Computed properties of ZrPtSe2Te2 (Pm)

The starting structure is that of PtSe2 (P-3m1), with half of the Pt replaced by Zr and half of the Se replaced by Te in one ordered arrangement.

Structure relaxed by PBE+D3(BJ) in the program GPAW.

Computing times, on virtual CPUs of a shared server
Method | k-points | One run
PBE+D3(BJ) (GPAW) | 7×11×6 | 2.4 min on 6 CPUs
One run is the wall time to compute the 6-atom cell from scratch, at fixed geometry with those k-points, plus any analysis of its bands, orbitals and charges, which differs between methods.

The density of states is a broadened average over interpolated bands, and can be 20% or more from the value at the Fermi level itself. The orbitals' densities at the program's own Fermi level add up to more than the PBE+D3(BJ) density of states. Two such values in three are over 10% too low, and some by half.

The crystal is monoclinic, Pm (No. 6), with a = 5.857 Å, b = 3.845 Å, c = 6.382 Å, β = 91.7°. Its sites are Se 1a (0.285, 0, 0.657), 1b (0.691, 1/2, 0.846); Zr 1a (0.984, 0, 0.931); Te 1b (0.261, 1/2, 0.182), 1a (0.769, 0, 0.347); Pt 1b (0.010, 1/2, 0.538).

Property | PBE+D3(BJ)
Formation energy (eV/atom) | −0.724
Volume per atom (Å³) | 23.94
Density of states at E_F (states/eV per atom) | 0.15

It has no band gap in PBE+D3(BJ).